Relaxed structures: Bi3SbS3Te3

Biaxial strain was applied to a sheet of Bi3SbS3Te3 in its plane. Positive strain is tensile. Only the atoms relaxed in the strained cells.

A sheet of Bi3SbS3Te3, relaxed in PBE (VASP):
10
Lattice="7.2681 0 0 0 4.1891 0 0 0 20.1544" pbc="T T F"
Te 2.435 0 6.511
Te 6.051 2.095 6.533
Bi 1.215 2.095 8.336
Bi 4.841 0 8.385
S 0 0 10.124
S 3.64 2.095 10.181
Sb 2.381 0 11.904
Bi 6.093 2.095 11.923
S 1.279 2.095 13.221
Te 4.771 0 13.718

A sheet of Bi3SbS3Te3, -2% biaxial strain in its plane, relaxed in PBE (VASP):
10
Lattice="7.1233 0 0 0 4.1054 0 0 0 20.1544" pbc="T T F"
Te 2.389 0 6.435
Te 5.926 2.053 6.464
Bi 1.191 2.053 8.296
Bi 4.742 0 8.352
S 0.007 0 10.125
S 3.561 2.053 10.185
Sb 2.341 0 11.938
Bi 5.966 2.053 11.956
S 1.253 2.053 13.293
Te 4.68 0 13.794

A sheet of Bi3SbS3Te3, -1% biaxial strain in its plane, relaxed in PBE (VASP):
10
Lattice="7.196 0 0 0 4.1473 0 0 0 20.1544" pbc="T T F"
Te 2.412 0 6.473
Te 5.989 2.074 6.499
Bi 1.203 2.074 8.316
Bi 4.792 0 8.368
S 0.003 0 10.125
S 3.601 2.074 10.183
Sb 2.361 0 11.921
Bi 6.03 2.074 11.939
S 1.266 2.074 13.257
Te 4.725 0 13.756

A sheet of Bi3SbS3Te3, +1% biaxial strain in its plane, relaxed in PBE (VASP):
10
Lattice="7.3414 0 0 0 4.2311 0 0 0 20.1544" pbc="T T F"
Te 2.458 0 6.549
Te 6.114 2.116 6.569
Bi 4.892 0 8.403
Bi 1.227 2.116 8.354
S 7.335 0 10.123
S 3.683 2.116 10.179
Sb 2.402 0 11.887
Bi 6.158 2.116 11.906
S 1.293 2.116 13.185
Te 4.816 0 13.68

A sheet of Bi3SbS3Te3, +2% biaxial strain in its plane, relaxed in PBE (VASP):
10
Lattice="7.4141 0 0 0 4.273 0 0 0 20.1544" pbc="T T F"
Te 2.48 0 6.586
Te 6.177 2.136 6.604
Bi 4.942 0 8.423
Bi 1.238 2.136 8.371
S 7.398 0 10.123
S 3.728 2.136 10.178
Sb 2.426 0 11.872
Bi 6.221 2.136 11.889
S 1.309 2.136 13.148
Te 4.859 0 13.642
